Relaxed structures: SnO

Sheets with different numbers of (001) layers were taken from layered SnO, stacked as in the bulk. Each sheet stands free in vacuum, and its atoms and in-plane lattice relaxed.

A sheet of SnO (P4/nmm), 1 layer, relaxed in vdW-DF (SIESTA):
4
Lattice="3.9506 0 0 0 3.9506 0 0 0 15.3232" pbc="T T F"
Sn 2.963 2.963 6.46
O 2.963 0.988 7.662
O 0.988 2.963 7.662
Sn 0.988 0.988 8.863

A sheet of SnO (P4/nmm), 2 layers, relaxed in vdW-DF (SIESTA):
8
Lattice="3.965 0 0 0 3.965 0 0 0 20.0703" pbc="T T F"
Sn 2.974 2.974 6.108
O 2.974 0.991 7.304
O 0.991 2.974 7.304
Sn 0.991 0.991 8.493
Sn 2.974 2.974 11.577
O 2.974 0.991 12.767
O 0.991 2.974 12.767
Sn 0.991 0.991 13.962

A sheet of SnO (P4/nmm), 3 layers, relaxed in vdW-DF (SIESTA):
12
Lattice="3.9705 0 0 0 3.9705 0 0 0 24.8174" pbc="T T F"
Sn 2.978 2.978 5.761
O 2.978 0.993 6.955
O 0.993 2.978 6.955
Sn 0.993 0.993 8.143
Sn 2.978 2.978 11.223
O 2.978 0.993 12.409
O 0.993 2.978 12.409
Sn 0.993 0.993 13.594
Sn 2.978 2.978 16.675
O 2.978 0.993 17.863
O 0.993 2.978 17.863
Sn 0.993 0.993 19.056
